Relaxed structures: CoMnS3

Films of CoMnS3 were cut with (010) or (100) faces. Each has the bulk's composition, and bare surfaces. Indices refer to the conventional cell of the ordered crystal (P21/m). The in-plane lattice was held at the bulk's, and all atoms relaxed.

The (010) surface of CoMnS3 (P21/m), 9.8 Å film, spin-polarized, relaxed in PBEsol (doubtful):
30
Lattice="7.7875 0.0006 0 -1.4202 5.6575 0 0 0 21.1589" pbc="T T F"
S 6.731 1.852 6.088
S 0.979 5.084 6.157
S 3.958 2.649 6.626
Mn 0.069 3.36 6.971
Co 2.451 4.088 7.335
Co 3.193 0.844 7.615
S 1.603 2.284 7.961
Mn 5.669 2.172 8.051
S 3.747 5.553 8.153
S 6.509 4.248 8.335
S 2.668 0.004 9.6
Mn 0.455 3.416 9.563
S 7.109 1.484 9.782
Co 2.996 4.43 9.905
S 4.432 2.741 9.954
S 1.936 2.917 11.205
Co 3.372 1.228 11.254
S -0.741 4.174 11.376
Mn 5.912 2.242 11.596
S 3.7 5.654 11.559
S -0.142 1.41 12.824
S 2.621 0.105 13.006
Mn 0.698 3.486 13.108
S 4.764 3.374 13.198
Co 3.174 4.814 13.544
Co 3.916 1.57 13.824
Mn 6.299 2.298 14.188
S 2.409 3.009 14.533
S 5.388 0.574 15.002
S -0.364 3.806 15.071
